Relaxed structures from a DFT study of interstitial As in BN (F-43m)

They can include metastable forms and reference structures, such as a clean host or a free molecule. Learned potentials proposed many of the starting structures, and made any amorphous part.

A periodic cell (AsB140N140, charge +1), relaxed in r2SCAN:
281
Lattice="0 -10.829 -7.2194 10.829 7.2194 0 7.2194 0 10.829" pbc="T T T"
N 0.903 -9.931 -6.316
N 2.708 -8.131 -6.313
N 9.929 -4.507 -6.322
B 3.59 -9.047 -5.393
B 1.808 -7.219 -5.42
B 5.374 -7.228 -5.357
B 7.202 -5.384 -5.401
B 9.025 -3.604 -5.42
B 10.833 -1.805 -5.421
N 2.697 -9.938 -4.503
N 0.908 -8.121 -4.522
N 4.483 -8.127 -4.487
N 2.712 -6.312 -4.523
N 6.309 -6.315 -4.511
N 4.509 -4.503 -4.513
N 8.117 -4.504 -4.513
N 6.315 -2.688 -4.5
N 9.929 -2.711 -4.522
B 1.802 -9.019 -3.617
B 3.597 -7.212 -3.603
B 7.216 -7.218 -3.604
B 1.809 -5.411 -3.618
B 5.407 -5.404 -3.605
B 9.018 -5.413 -3.614
B 3.602 -3.607 -3.609
B 7.215 -3.6 -3.607
B 10.827 -3.611 -3.62
B 5.41 -1.803 -3.604
B 9.031 -1.816 -3.619
B 10.84 -0.007 -3.619
N 2.703 -8.11 -2.714
N 6.316 -8.118 -2.706
N 4.51 -6.31 -2.708
N 8.118 -6.313 -2.711
N 2.704 -4.512 -2.71
N 6.313 -4.507 -2.71
N 9.92 -4.509 -2.717
N 4.506 -2.71 -2.707
N 8.124 -2.708 -2.71
N 11.732 -2.698 -2.728
N 6.32 -0.916 -2.708
N 9.947 -0.924 -2.719
N 8.179 0.813 -2.741
N 11.74 0.901 -2.718
B 7.301 1.649 -1.872
B 3.612 -9.002 -1.817
B 5.416 -7.208 -1.805
B 9.022 -7.212 -1.805
B 3.608 -5.41 -1.805
B 7.215 -5.409 -1.808
B 10.822 -5.401 -1.82
B 1.802 -3.614 -1.807
B 5.409 -3.609 -1.804
B 9.021 -3.606 -1.81
B 12.635 -3.577 -1.837
B 3.6 -1.818 -1.804
B 7.22 -1.815 -1.804
B 10.839 -1.807 -1.816
B 5.411 -0.041 -1.8
B 9.06 -0.048 -1.813
B 12.637 0.005 -1.809
B 10.846 1.792 -1.814
N 11.724 -4.453 -0.952
N 8.285 2.562 -1.011
N 4.518 -8.106 -0.91
N 8.128 -8.113 -0.9
N 2.707 -6.312 -0.905
N 6.32 -6.309 -0.904
N 9.921 -6.303 -0.908
N 4.51 -4.511 -0.902
N 8.115 -4.505 -0.909
N 2.699 -2.717 -0.901
N 6.313 -2.711 -0.902
N 9.923 -2.695 -0.912
N 13.542 -2.67 -0.933
N 0.89 -0.916 -0.904
N 4.501 -0.925 -0.895
N 8.132 -0.921 -0.901
N 11.739 -0.9 -0.91
N 6.334 0.829 -0.879
N 9.96 0.865 -0.907
N 11.729 2.702 -0.906
N 9.924 4.507 -0.911
As 6.971 3.51 -0.245
B 12.633 -5.295 -0.082
B 5.426 -9.002 -0.008
B 3.613 -7.208 -0.004
B 7.226 -7.209 -0.001
B 5.415 -5.41 0
B 9.011 -5.396 -0.007
B 3.606 -3.615 0.002
B 7.212 -3.607 0
B 10.816 -3.572 -0.017
B 14.453 -3.542 -0.045
B 1.792 -1.823 0.001
B 5.408 -1.82 0.008
B 9.022 -1.806 0.001
B 12.639 -1.781 -0.015
B 3.58 -0.05 0.016
B 7.228 -0.042 0.016
B 10.846 -0.012 0
B 9.084 1.747 0.005
B 12.635 1.804 0
B 10.829 3.601 -0.002
B 9.04 5.443 -0.019
B 5.343 1.646 0.088
N 11.643 -6.086 0.807
N 13.547 -4.394 0.824
N 6.328 -8.107 0.898
N 4.514 -6.311 0.902
N 8.129 -6.307 0.901
N 2.705 -4.515 0.904
N 6.317 -4.51 0.904
N 9.881 -4.45 0.894
N 4.508 -2.718 0.909
N 8.105 -2.694 0.904
N 11.72 -2.669 0.888
N 15.358 -2.672 0.888
N 2.688 -0.932 0.912
N 6.311 -0.923 0.921
N 9.923 -0.897 0.903
N 13.539 -0.888 0.898
N 8.123 0.889 0.91
N 11.734 0.903 0.904
N 9.926 2.698 0.901
N 11.721 4.501 0.903
N 8.126 4.555 0.907
N 4.475 0.809 0.964
N 6.207 2.561 1.072
B 7.236 -9.007 1.8
B 5.422 -7.209 1.801
B 9.037 -7.211 1.802
B 3.61 -5.413 1.806
B 7.222 -5.409 1.805
B 10.751 -5.294 1.801
B 5.412 -3.615 1.811
B 8.993 -3.574 1.806
B 16.281 -3.559 1.793
B 12.619 -3.533 1.783
B 3.601 -1.826 1.816
B 7.21 -1.809 1.817
B 10.817 -1.78 1.806
B 14.448 -1.78 1.795
B 5.403 -0.052 1.846
B 1.797 -0.013 1.808
B 9.024 -0.005 1.815
B 12.636 0.008 1.806
B 10.832 1.8 1.812
B 9.021 3.599 1.805
B 12.63 3.601 1.808
B 10.825 5.408 1.803
B 7.222 1.749 1.872
N 13.473 -5.753 2.634
N 6.34 -9.901 2.701
N 8.138 -8.113 2.705
N 6.324 -6.312 2.706
N 9.948 -6.307 2.694
N 4.511 -4.515 2.712
N 8.122 -4.505 2.709
N 11.659 -4.394 2.713
N 15.394 -4.43 2.695
N 6.314 -2.714 2.718
N 9.898 -2.668 2.711
N 13.537 -2.68 2.7
N 4.505 -0.933 2.733
N 8.112 -0.898 2.718
N 11.727 -0.89 2.708
N 15.349 -0.891 2.702
N 6.312 0.865 2.747
N 9.924 0.904 2.712
N 13.537 0.906 2.71
N 8.118 2.702 2.713
N 11.728 2.705 2.711
N 9.918 4.507 2.703
N 13.53 4.501 2.714
N 11.726 6.308 2.707
B 9.02 -9.036 3.608
B 10.835 -7.25 3.606
B 7.229 -7.214 3.603
B 5.419 -5.415 3.609
B 9.029 -5.407 3.609
B 7.218 -3.61 3.616
B 14.451 -3.558 3.612
B 10.786 -3.543 3.618
B 5.412 -1.822 3.628
B 9.009 -1.786 3.618
B 12.629 -1.787 3.608
B 16.256 -1.788 3.603
B 3.608 -0.01 3.618
B 7.216 -0.014 3.635
B 10.825 0.007 3.616
B 14.442 0.003 3.606
B 5.409 1.796 3.628
B 9.028 1.804 3.621
B 12.633 1.805 3.615
B 10.827 3.607 3.613
B 14.436 3.602 3.617
B 12.631 5.409 3.612
B 12.578 -5.196 3.656
N 8.133 -6.315 4.504
N 11.756 -6.311 4.485
N 6.32 -4.515 4.515
N 9.924 -4.498 4.51
N 4.508 -2.718 4.526
N 8.117 -2.703 4.518
N 11.719 -2.677 4.521
N 15.351 -2.689 4.509
N 6.316 -0.912 4.527
N 9.92 -0.89 4.519
N 13.537 -0.904 4.502
N 17.157 -0.898 4.505
N 4.51 0.902 4.516
N 8.123 0.905 4.521
N 11.73 0.906 4.517
N 15.347 0.9 4.508
N 9.928 2.711 4.519
N 13.535 2.704 4.521
N 11.728 4.513 4.515
N 13.535 6.315 4.514
N 13.529 -4.43 4.557
B 7.229 -5.416 5.406
B 10.826 -5.402 5.41
B 5.416 -3.617 5.418
B 9.022 -3.604 5.415
B 12.625 -3.563 5.443
B 7.218 -1.807 5.423
B 10.821 -1.791 5.421
B 14.442 -1.8 5.409
B 5.419 0.002 5.416
B 9.024 0.006 5.422
B 12.633 -0.015 5.401
B 16.252 -0.004 5.403
B 7.223 1.811 5.419
B 10.831 1.809 5.425
B 14.44 1.791 5.409
B 12.632 3.61 5.423
B 14.442 5.414 5.418
N 8.128 -4.512 6.308
N 6.313 -2.709 6.323
N 9.922 -2.704 6.317
N 8.121 -0.9 6.32
N 11.727 -0.905 6.318
N 15.352 -0.919 6.301
N 6.321 0.911 6.314
N 9.93 0.907 6.324
N 13.54 0.859 6.287
N 17.16 0.894 6.303
N 11.744 2.714 6.339
N 15.347 2.696 6.318
N 13.525 4.518 6.334
N 15.343 6.327 6.313
B 7.232 -3.613 7.205
B 9.021 -1.807 7.219
B 7.225 0.008 7.214
B 10.824 -0.016 7.221
B 14.452 -0.041 7.195
B 12.642 1.733 7.189
B 9.033 1.812 7.221
B 16.266 1.781 7.198
B 10.829 3.635 7.218
B 14.435 3.579 7.225
B 16.244 5.423 7.215
N 8.12 -2.711 8.118
N 6.321 -0.894 8.117
N 9.918 -0.914 8.122
N 8.127 0.908 8.12
N 11.725 0.864 8.121
N 13.624 2.492 8.059
N 9.95 2.716 8.135
N 17.171 2.698 8.092
N 15.318 4.517 8.143
B 7.22 -1.806 9.016
B 9.007 -0.02 9.023
B 10.794 1.731 9.036
B 16.3 3.597 8.983
B 12.585 4.366 8.976
B 14.493 5.634 8.963
B 12.856 2.956 9.259
N 9.893 0.855 9.931
N 11.662 2.486 10.021
B 7.225 0.005 10.824

A periodic cell (AsB140N140, charge +3), relaxed in r2SCAN with forces of up to 0.14 eV/Å left:
281
Lattice="0 -10.829 -7.2194 10.829 7.2194 0 7.2194 0 10.829" pbc="T T T"
B 10.827 -3.602 -7.214
N 0.904 -9.923 -6.316
N 2.707 -8.118 -6.314
N 9.929 -4.503 -6.326
B 3.607 -9.021 -5.413
B 1.804 -7.218 -5.411
B 5.403 -7.215 -5.418
B 7.215 -5.402 -5.418
B 9.032 -3.604 -5.417
B 10.832 -1.802 -5.412
N 2.711 -9.923 -4.512
N 0.904 -8.12 -4.511
N 4.513 -8.119 -4.511
N 2.708 -6.315 -4.511
N 6.302 -6.301 -4.516
N 4.508 -4.507 -4.511
N 8.117 -4.5 -4.517
N 6.318 -2.708 -4.508
N 9.93 -2.706 -4.511
B 1.806 -9.02 -3.611
B 3.606 -7.217 -3.609
B 7.176 -7.171 -3.61
B 1.806 -5.418 -3.607
B 5.403 -5.402 -3.607
B 9.015 -5.377 -3.621
B 3.614 -3.618 -3.598
B 7.218 -3.604 -3.606
B 10.835 -3.599 -3.613
B 5.431 -1.819 -3.59
B 9.033 -1.806 -3.606
B 10.833 -0.001 -3.609
N 2.71 -8.121 -2.707
N 6.322 -8.117 -2.708
N 4.513 -6.314 -2.707
N 8.083 -6.27 -2.71
N 2.708 -4.512 -2.704
N 6.305 -4.498 -2.706
N 9.926 -4.505 -2.711
N 4.511 -2.707 -2.702
N 8.123 -2.707 -2.706
N 11.735 -2.704 -2.708
N 6.321 -0.905 -2.701
N 9.93 -0.902 -2.704
N 8.128 0.899 -2.702
N 11.733 0.903 -2.705
B 3.608 -9.021 -1.808
B 5.406 -7.208 -1.801
B 8.963 -7.105 -1.786
B 3.611 -5.413 -1.803
B 7.195 -5.382 -1.802
B 10.83 -5.391 -1.808
B 1.808 -3.621 -1.793
B 5.411 -3.606 -1.8
B 9.022 -3.603 -1.806
B 12.636 -3.604 -1.811
B 3.613 -1.829 -1.772
B 7.223 -1.81 -1.802
B 10.832 -1.804 -1.808
B 5.425 -0.011 -1.786
B 9.029 -0.005 -1.805
B 12.637 0.001 -1.809
B 7.226 1.799 -1.8
B 10.832 1.802 -1.807
N 4.517 -8.12 -0.907
N 8.128 -8.116 -0.899
N 2.711 -6.316 -0.902
N 6.317 -6.311 -0.904
N 9.918 -6.297 -0.898
N 4.513 -4.511 -0.902
N 8.117 -4.503 -0.901
N 11.732 -4.511 -0.907
N 2.709 -2.719 -0.888
N 6.316 -2.706 -0.901
N 9.927 -2.708 -0.905
N 13.539 -2.708 -0.907
N 0.898 -0.907 -0.891
N 4.514 -0.907 -0.894
N 8.122 -0.905 -0.902
N 11.734 -0.901 -0.902
N 6.317 0.9 -0.9
N 9.929 0.901 -0.899
N 8.123 2.706 -0.9
N 11.733 2.703 -0.898
N 9.925 4.509 -0.9
B 5.407 -9.015 0.006
B 3.622 -7.216 -0.011
B 7.206 -7.199 0.016
B 5.418 -5.409 -0.003
B 9.014 -5.395 0.01
B 12.633 -5.412 -0.004
B 3.615 -3.613 0.003
B 7.214 -3.608 -0.002
B 10.828 -3.612 -0.009
B 14.437 -3.609 -0.004
B 1.809 -1.806 0.006
B 5.413 -1.81 0.002
B 9.019 -1.816 -0.014
B 12.639 -1.808 -0.012
B 3.609 -0.002 0.006
B 7.212 -0.008 -0.01
B 10.831 -0.003 -0.011
B 5.406 1.804 -0.003
B 9.025 1.802 -0.011
B 12.646 1.809 -0.009
B 7.213 3.612 -0.009
B 10.838 3.616 -0.008
B 9.025 5.424 -0.01
N 6.316 -8.118 0.903
N 4.526 -6.316 0.89
N 8.119 -6.311 0.906
N 11.725 -6.314 0.904
N 2.713 -4.513 0.902
N 6.318 -4.511 0.901
N 9.924 -4.509 0.902
N 13.535 -4.515 0.897
N 4.513 -2.708 0.903
N 8.119 -2.71 0.899
N 11.733 -2.716 0.891
N 15.344 -2.709 0.899
N 2.708 -0.901 0.902
N 6.314 -0.905 0.899
N 9.927 -0.911 0.895
N 13.552 -0.907 0.887
N 4.51 0.903 0.901
N 8.116 0.901 0.896
N 11.736 0.902 0.907
N 6.306 2.709 0.893
N 9.928 2.709 0.907
N 8.116 4.526 0.888
N 11.735 4.513 0.901
B 8.989 -0.038 1.747
B 7.196 -9.016 1.836
B 5.421 -7.215 1.804
B 9.014 -7.204 1.826
B 3.643 -5.411 1.781
B 7.214 -5.411 1.808
B 10.823 -5.41 1.811
B 5.417 -3.611 1.799
B 9.016 -3.62 1.797
B 12.637 -3.619 1.798
B 16.234 -3.609 1.814
B 3.613 -1.801 1.799
B 7.201 -1.823 1.786
B 10.827 -1.837 1.772
B 14.452 -1.809 1.799
B 1.809 0.009 1.804
B 5.402 -0.005 1.793
B 12.682 0 1.762
B 7.188 1.803 1.773
B 10.872 1.845 1.771
B 12.654 3.626 1.791
B 9.025 3.656 1.762
B 10.838 5.446 1.782
N 6.308 -9.924 2.716
N 8.117 -8.116 2.717
N 6.317 -6.316 2.708
N 9.924 -6.311 2.713
N 4.521 -4.511 2.702
N 8.119 -4.512 2.707
N 11.73 -4.51 2.708
N 15.337 -4.516 2.703
N 6.314 -2.71 2.704
N 9.925 -2.713 2.701
N 13.55 -2.722 2.702
N 11.78 -0.953 2.657
N 4.513 -0.902 2.704
N 8.108 -0.917 2.693
N 15.353 -0.907 2.703
N 6.31 0.902 2.699
N 9.903 0.876 2.683
N 13.583 0.9 2.668
N 11.737 2.711 2.713
N 8.073 2.756 2.657
N 13.543 4.516 2.704
N 9.926 4.558 2.668
N 11.737 6.327 2.702
B 11.067 -0.077 3.534
B 12.748 1.824 3.548
B 8.948 2.043 3.535
B 10.85 3.722 3.548
B 9.021 -9.019 3.62
B 7.219 -7.215 3.618
B 10.824 -7.217 3.615
B 5.421 -5.416 3.607
B 9.02 -5.414 3.614
B 12.63 -5.416 3.61
B 7.208 -3.623 3.604
B 10.827 -3.62 3.61
B 14.449 -3.619 3.61
B 8.987 -1.863 3.574
B 5.405 -1.812 3.601
B 12.681 -1.848 3.61
B 16.249 -1.808 3.617
B 3.61 0.005 3.605
B 7.162 -0.036 3.571
B 14.476 -0.011 3.6
B 5.404 1.807 3.607
B 14.458 3.62 3.599
B 12.649 5.436 3.598
B 9.535 0.511 4.12
N 11.973 0.787 4.398
N 9.812 2.949 4.397
N 8.122 -6.313 4.516
N 11.728 -6.314 4.511
N 6.316 -4.515 4.512
N 9.925 -4.509 4.514
N 13.534 -4.51 4.51
N 4.515 -2.707 4.509
N 8.114 -2.714 4.512
N 11.733 -2.702 4.513
N 15.35 -2.716 4.514
N 6.311 -0.908 4.51
N 9.902 -0.926 4.487
N 13.583 -0.942 4.511
N 17.147 -0.901 4.515
N 4.516 0.905 4.511
N 8.099 0.879 4.486
N 15.349 0.898 4.511
N 13.556 2.712 4.503
N 11.739 4.532 4.502
N 13.542 6.323 4.509
As 10.687 1.663 5.271
B 7.221 -5.418 5.417
B 10.826 -5.416 5.417
B 5.412 -3.618 5.413
B 9.022 -3.621 5.416
B 12.64 -3.618 5.423
B 7.188 -1.837 5.412
B 14.47 -1.828 5.423
B 12.747 -0.062 5.436
B 5.404 0.001 5.412
B 16.255 -0.003 5.42
B 14.462 1.802 5.415
B 12.66 3.635 5.395
B 14.444 5.421 5.408
B 10.87 -1.839 5.457
B 7.185 1.848 5.455
B 8.948 -0.075 5.652
N 8.124 -4.511 6.319
N 6.308 -2.718 6.318
N 9.927 -2.702 6.321
N 11.735 -0.896 6.322
N 15.351 -0.907 6.323
N 6.322 0.904 6.318
N 13.556 0.892 6.324
N 17.149 0.902 6.32
N 11.762 2.737 6.347
N 15.342 2.703 6.317
N 13.539 4.514 6.31
N 15.344 6.318 6.315
N 8.072 -0.951 6.365
N 9.812 0.789 6.558
B 7.217 -3.622 7.223
B 14.461 -0.011 7.234
B 12.659 1.785 7.245
B 16.249 1.799 7.221
B 10.81 3.636 7.244
B 14.442 3.606 7.218
B 16.235 5.408 7.222
B 9.024 -1.848 7.267
B 10.848 -0.061 7.333
B 7.177 0.001 7.266
B 8.962 1.826 7.332
N 8.118 -2.722 8.137
N 6.303 -0.908 8.135
N 11.736 0.894 8.141
N 9.917 2.715 8.141
N 13.538 2.701 8.125
N 17.146 2.703 8.124
N 15.338 4.507 8.12
N 9.924 -0.941 8.168
N 8.082 0.902 8.168
B 7.216 -1.81 9.037
B 10.826 1.806 9.047
B 12.63 3.609 9.027
B 16.244 3.606 9.023
B 14.435 5.41 9.02
B 9.013 -0.009 9.061
N 9.923 0.901 9.934
N 11.727 2.708 9.927
N 13.531 4.511 9.923

A periodic cell (AsB140N140, net moment 1 μB), relaxed in r2SCAN:
281
Lattice="0 -10.829 -7.2194 10.829 7.2194 0 7.2194 0 10.829" pbc="T T T"
B 10.821 -3.603 -7.207
N 0.898 -9.922 -6.31
N 2.707 -8.116 -6.31
N 9.921 -4.51 -6.31
B 3.609 -9.02 -5.413
B 1.807 -7.217 -5.406
B 5.425 -7.226 -5.413
B 7.217 -5.416 -5.408
B 9.021 -3.61 -5.408
B 10.826 -1.802 -5.409
N 2.704 -9.924 -4.515
N 0.901 -8.12 -4.509
N 4.517 -8.123 -4.513
N 2.717 -6.326 -4.5
N 6.327 -6.327 -4.507
N 4.533 -4.527 -4.487
N 8.124 -4.518 -4.508
N 6.325 -2.711 -4.495
N 9.925 -2.708 -4.51
B 1.805 -9.023 -3.612
B 3.617 -7.225 -3.607
B 7.23 -7.233 -3.611
B 1.809 -5.444 -3.573
B 5.431 -5.428 -3.6
B 9.027 -5.423 -3.611
B 7.227 -3.618 -3.603
B 10.829 -3.613 -3.612
B 5.46 -1.808 -3.553
B 9.024 -1.808 -3.607
B 10.827 -0.002 -3.606
B 3.655 -3.651 -3.513
N 2.708 -8.121 -2.71
N 6.328 -8.135 -2.71
N 4.523 -6.329 -2.703
N 8.129 -6.331 -2.71
N 2.719 -4.544 -2.663
N 6.33 -4.524 -2.699
N 9.93 -4.521 -2.713
N 4.548 -2.72 -2.656
N 8.128 -2.713 -2.704
N 11.733 -2.71 -2.714
N 6.343 -0.9 -2.677
N 9.926 -0.904 -2.71
N 8.121 0.908 -2.709
N 11.731 0.888 -2.693
B 3.609 -9.018 -1.814
B 5.426 -7.229 -1.808
B 3.62 -5.434 -1.787
B 7.228 -5.428 -1.806
B 10.832 -5.426 -1.816
B 1.804 -3.62 -1.787
B 5.435 -3.621 -1.782
B 9.029 -3.619 -1.811
B 12.637 -3.614 -1.816
B 3.615 -1.808 -1.786
B 7.234 -1.807 -1.794
B 10.832 -1.808 -1.814
B 5.418 0.005 -1.795
B 9.027 0.004 -1.812
B 12.638 -0.007 -1.804
B 7.215 1.813 -1.812
B 10.829 1.807 -1.807
N 4.519 -8.121 -0.91
N 8.122 -8.133 -0.9
N 2.717 -6.326 -0.902
N 6.323 -6.328 -0.905
N 9.931 -6.333 -0.915
N 4.52 -4.523 -0.894
N 8.129 -4.526 -0.911
N 11.736 -4.522 -0.918
N 2.703 -2.708 -0.898
N 6.327 -2.713 -0.898
N 9.933 -2.715 -0.916
N 13.544 -2.709 -0.92
N 0.894 -0.896 -0.888
N 4.506 -0.898 -0.903
N 8.129 -0.899 -0.908
N 11.74 -0.907 -0.916
N 6.314 0.912 -0.91
N 9.928 0.912 -0.917
N 8.115 2.723 -0.916
N 11.73 2.71 -0.904
N 9.915 4.523 -0.898
B 5.406 -9.017 0.007
B 3.628 -7.223 -0.014
B 7.218 -7.231 -0.004
B 5.419 -5.424 -0.002
B 9.028 -5.435 -0.018
B 12.633 -5.417 -0.004
B 3.605 -3.614 -0.006
B 7.222 -3.622 -0.012
B 10.84 -3.623 -0.025
B 14.432 -3.606 0.001
B 1.802 -1.801 0.004
B 5.401 -1.804 -0.017
B 9.031 -1.807 -0.022
B 12.656 -1.81 -0.029
B 3.607 0.006 0.004
B 7.212 0.012 -0.025
B 10.842 0.009 -0.028
B 5.414 1.81 0
B 9.022 1.831 -0.032
B 12.642 1.807 -0.015
B 7.215 3.616 -0.001
B 10.827 3.625 -0.011
B 9.014 5.419 0.009
N 8.116 0.939 0.847
N 6.31 -8.12 0.911
N 4.518 -6.32 0.9
N 8.122 -6.337 0.888
N 11.732 -6.319 0.9
N 2.708 -4.512 0.895
N 6.315 -4.522 0.891
N 9.933 -4.536 0.87
N 13.533 -4.513 0.903
N 4.494 -2.708 0.882
N 8.117 -2.717 0.871
N 11.763 -2.718 0.854
N 15.332 -2.706 0.911
N 2.704 -0.897 0.902
N 6.287 -0.896 0.858
N 9.942 -0.892 0.859
N 13.57 -0.905 0.866
N 4.509 0.909 0.902
N 11.75 0.914 0.866
N 6.319 2.709 0.9
N 9.928 2.736 0.869
N 8.116 4.514 0.906
N 11.731 4.519 0.899
B 9.03 -3.639 1.746
B 7.175 -1.797 1.727
B 10.887 -1.814 1.717
B 12.69 0.005 1.741
B 9.013 0.057 1.705
B 10.841 1.848 1.745
B 7.209 -9.005 1.836
B 5.41 -7.222 1.808
B 9.024 -7.213 1.815
B 3.613 -5.414 1.797
B 7.219 -5.443 1.779
B 10.83 -5.415 1.801
B 5.386 -3.611 1.773
B 12.639 -3.61 1.798
B 16.217 -3.603 1.837
B 3.604 -1.802 1.797
B 14.439 -1.805 1.803
B 1.801 0.003 1.805
B 5.408 0.004 1.793
B 7.221 1.812 1.791
B 9.025 3.61 1.799
B 12.639 3.614 1.797
B 10.828 5.415 1.805
N 8.051 -0.837 2.521
N 6.266 -2.71 2.647
N 9.977 -2.737 2.562
N 11.83 -0.892 2.589
N 9.951 0.975 2.595
N 6.304 -9.917 2.729
N 8.118 -8.108 2.727
N 6.309 -6.324 2.707
N 9.931 -6.314 2.713
N 8.117 -4.558 2.656
N 4.503 -4.516 2.698
N 11.734 -4.505 2.707
N 15.321 -4.508 2.728
N 13.532 -2.708 2.711
N 4.505 -0.896 2.698
N 15.335 -0.905 2.712
N 6.314 0.91 2.696
N 13.547 0.905 2.692
N 8.129 2.695 2.704
N 11.74 2.714 2.691
N 9.928 4.506 2.704
N 13.538 4.514 2.701
N 11.73 6.316 2.705
B 9.081 -1.666 3.195
B 10.963 0.077 3.392
B 7.096 -3.725 3.479
B 9.021 -9.015 3.622
B 7.214 -7.212 3.62
B 10.833 -7.218 3.616
B 5.388 -5.437 3.611
B 9.029 -5.42 3.613
B 12.632 -5.411 3.616
B 10.831 -3.596 3.609
B 14.427 -3.607 3.623
B 5.398 -1.799 3.602
B 12.634 -1.79 3.6
B 16.236 -1.801 3.622
B 3.604 0.005 3.603
B 7.212 0.004 3.588
B 14.432 -0.005 3.609
B 5.416 1.807 3.604
B 9.048 1.784 3.596
B 12.643 1.807 3.6
B 10.833 3.601 3.601
B 14.438 3.609 3.603
B 12.634 5.412 3.603
N 9.986 -0.802 3.864
N 8.122 -6.31 4.521
N 11.749 -6.331 4.519
N 9.985 -4.557 4.53
N 6.274 -4.548 4.506
N 13.528 -4.508 4.524
N 4.508 -2.705 4.51
N 11.707 -2.674 4.537
N 15.334 -2.705 4.523
As 8.189 -2.626 4.514
N 13.531 -0.906 4.515
N 17.141 -0.898 4.522
N 6.258 -0.848 4.52
N 4.497 0.919 4.505
N 8.143 0.854 4.525
N 11.731 0.884 4.491
N 15.324 0.89 4.514
N 9.931 2.689 4.505
N 13.536 2.706 4.507
N 11.732 4.504 4.504
N 13.535 6.315 4.504
N 9.868 -0.991 5.131
B 7.219 -5.418 5.422
B 10.865 -5.443 5.424
B 5.399 -3.608 5.419
B 12.633 -3.608 5.431
B 14.436 -1.807 5.424
B 5.379 0.034 5.416
B 12.637 -0.013 5.424
B 16.238 0 5.42
B 7.221 1.79 5.419
B 10.816 1.784 5.411
B 14.433 1.802 5.416
B 9.027 3.592 5.409
B 12.63 3.603 5.41
B 14.433 5.416 5.413
B 9.194 -3.738 5.582
B 10.905 -1.85 5.644
B 7.066 -1.642 5.587
B 8.926 0.003 5.631
N 15.339 -0.902 6.323
N 6.297 0.916 6.338
N 13.534 0.902 6.319
N 17.143 0.903 6.322
N 11.727 2.696 6.312
N 15.332 2.708 6.319
N 13.531 4.51 6.313
N 15.324 6.324 6.324
N 8.134 -4.55 6.371
N 6.26 -2.695 6.373
N 11.805 -0.905 6.417
N 9.917 0.932 6.39
N 9.998 -2.781 6.488
N 8.018 -0.841 6.499
B 7.212 -3.607 7.24
B 14.442 0.001 7.226
B 12.63 1.804 7.22
B 16.241 1.81 7.22
B 10.829 3.605 7.218
B 14.428 3.611 7.221
B 9.006 -1.817 7.304
B 7.162 0.042 7.323
B 10.843 0.01 7.268
B 9.018 1.829 7.262
B 16.201 5.42 7.258
N 11.735 0.912 8.144
N 9.928 2.721 8.143
N 13.529 2.71 8.12
N 17.14 2.712 8.127
N 15.313 4.517 8.139
N 8.106 -2.714 8.158
N 6.271 -0.889 8.175
N 9.924 -0.897 8.155
N 8.105 0.935 8.175
B 7.199 -1.795 9.048
B 10.829 1.813 9.04
B 12.631 3.612 9.026
B 16.233 3.621 9.024
B 14.423 5.417 9.037
B 9.016 0.014 9.051
N 9.924 0.912 9.941
N 11.731 2.713 9.933
N 13.527 4.516 9.933
